Relaxed structures: Na2MoO2S2

In Na2MoO2S2, every S atom was replaced by Se or Te. Each began in the structure of Na2MoO2S2, and the atoms and the lattice relaxed within its symmetry.

Na2MoO2S2 (C2/c), relaxed in PBEsol:
{"group": "C2/c", "cell": {"a": 11.24, "b": 6.66, "c": 9.1, "beta": 125.36}, "sites": [["Mo", "4e", 0, 0.3233, 0.75], ["Na", "8f", 0.1464, 0.1575, 0.1815], ["O", "8f", 0.0457, 0.1745, 0.6311], ["S", "8f", 0.187, 0.4799, 0.4386]]}

Na2MoO2S2 (C2/c), relaxed in HISS (doubtful: it relaxed to a cell whose proportions differ from the given one's by over 8%):
{"group": "C2/c", "cell": {"a": 12.113, "b": 6.785, "c": 9.007, "beta": 125.86}, "sites": [["Mo", "4e", 0, 0.3353, 0.75], ["Na", "8f", 0.1471, 0.112, 0.1969], ["O", "8f", 0.0147, 0.1873, 0.6079], ["S", "8f", 0.1825, 0.4764, 0.4094]]}

Na2MoO2Se2 (C2/c), relaxed in r2SCAN:
{"group": "C2/c", "cell": {"a": 12.271, "b": 6.849, "c": 9.139, "beta": 123.35}, "sites": [["Mo", "4e", 0, 0.3213, 0.75], ["Na", "8f", 0.1377, 0.1296, 0.1786], ["O", "8f", 0.025, 0.1735, 0.6161], ["Se", "8f", 0.1836, 0.4779, 0.423]]}

Na2MoO2Se2 (C2/c), relaxed in HISS (doubtful: it relaxed to a cell whose proportions differ from the given one's by over 8%):
{"group": "C2/c", "cell": {"a": 12.638, "b": 6.827, "c": 9.267, "beta": 124.65}, "sites": [["Mo", "4e", 0, 0.3249, 0.75], ["Na", "8f", 0.1387, 0.1151, 0.1819], ["O", "8f", 0.0151, 0.1784, 0.6125], ["Se", "8f", 0.182, 0.476, 0.4128]]}

Na2MoO2Se2 (C2/c), relaxed in HSE06 (doubtful: it relaxed to a cell whose proportions differ from the given one's by over 8%):
{"group": "C2/c", "cell": {"a": 12.728, "b": 6.846, "c": 9.3, "beta": 124.55}, "sites": [["Mo", "4e", 0, 0.3258, 0.75], ["Na", "8f", 0.1394, 0.1134, 0.1832], ["O", "8f", 0.0134, 0.1787, 0.6105], ["Se", "8f", 0.1817, 0.4751, 0.41]]}

Na2MoO2Te2 (C2/c), relaxed in r2SCAN:
{"group": "C2/c", "cell": {"a": 12.36, "b": 6.145, "c": 10.561, "beta": 105.67}, "sites": [["Mo", "4e", 0, 0.2893, 0.75], ["Na", "8f", 0.0866, 0.2104, 0.0845], ["O", "8f", 0.0318, 0.1296, 0.6292], ["Te", "8f", 0.1653, 0.4641, 0.3669]]}

Na2MoO2Te2 (C2/c), relaxed in HISS:
{"group": "C2/c", "cell": {"a": 12.57, "b": 6.164, "c": 10.614, "beta": 107.39}, "sites": [["Mo", "4e", 0, 0.2878, 0.75], ["Na", "8f", 0.0895, 0.2037, 0.0877], ["O", "8f", 0.0289, 0.1312, 0.6313], ["Te", "8f", 0.1637, 0.4679, 0.3684]]}

Na2MoO2Te2 (C2/c), relaxed in HSE06:
{"group": "C2/c", "cell": {"a": 12.598, "b": 6.182, "c": 10.636, "beta": 106.91}, "sites": [["Mo", "4e", 0, 0.2862, 0.75], ["Na", "8f", 0.0889, 0.208, 0.0871], ["O", "8f", 0.0297, 0.129, 0.631], ["Te", "8f", 0.1634, 0.4696, 0.3675]]}

Na2MoO2Se2 (C2/c), held on the lattice of Na2MoO2S2, relaxed in PBEsol:
{"group": "C2/c", "cell": {"a": 11.241, "b": 6.66, "c": 9.101, "beta": 125.38}, "sites": [["Mo", "4e", 0, 0.3098, 0.75], ["Na", "8f", 0.1378, 0.1736, 0.1694], ["O", "8f", 0.0532, 0.164, 0.6379], ["Se", "8f", 0.1917, 0.4775, 0.4548]]}

Na2MoO2Se2 (C2/c), held on the lattice of Na2MoO2S2, relaxed in r2SCAN:
{"group": "C2/c", "cell": {"a": 11.81, "b": 6.804, "c": 8.927, "beta": 124.96}, "sites": [["Mo", "4e", 0, 0.3156, 0.75], ["Na", "8f", 0.1411, 0.1461, 0.179], ["O", "8f", 0.0366, 0.1699, 0.6227], ["Se", "8f", 0.1894, 0.479, 0.4408]]}

Na2MoO2Se2 (C2/c), held on the lattice of Na2MoO2S2, relaxed in HISS (doubtful: it relaxed to a cell whose proportions differ from the given one's by over 8%):
{"group": "C2/c", "cell": {"a": 12.113, "b": 6.785, "c": 9.006, "beta": 125.84}, "sites": [["Mo", "4e", 0, 0.3212, 0.75], ["Na", "8f", 0.1415, 0.129, 0.1836], ["O", "8f", 0.0257, 0.1766, 0.617], ["Se", "8f", 0.1888, 0.476, 0.4296]]}

Na2MoO2Se2 (C2/c), held on the lattice of Na2MoO2S2, relaxed in HSE06 (doubtful: it relaxed to a cell whose proportions differ from the given one's by over 8%):
{"group": "C2/c", "cell": {"a": 12.219, "b": 6.811, "c": 9.016, "beta": 125.68}, "sites": [["Mo", "4e", 0, 0.3227, 0.75], ["Na", "8f", 0.1428, 0.126, 0.1852], ["O", "8f", 0.0239, 0.1776, 0.6146], ["Se", "8f", 0.1884, 0.4748, 0.427]]}
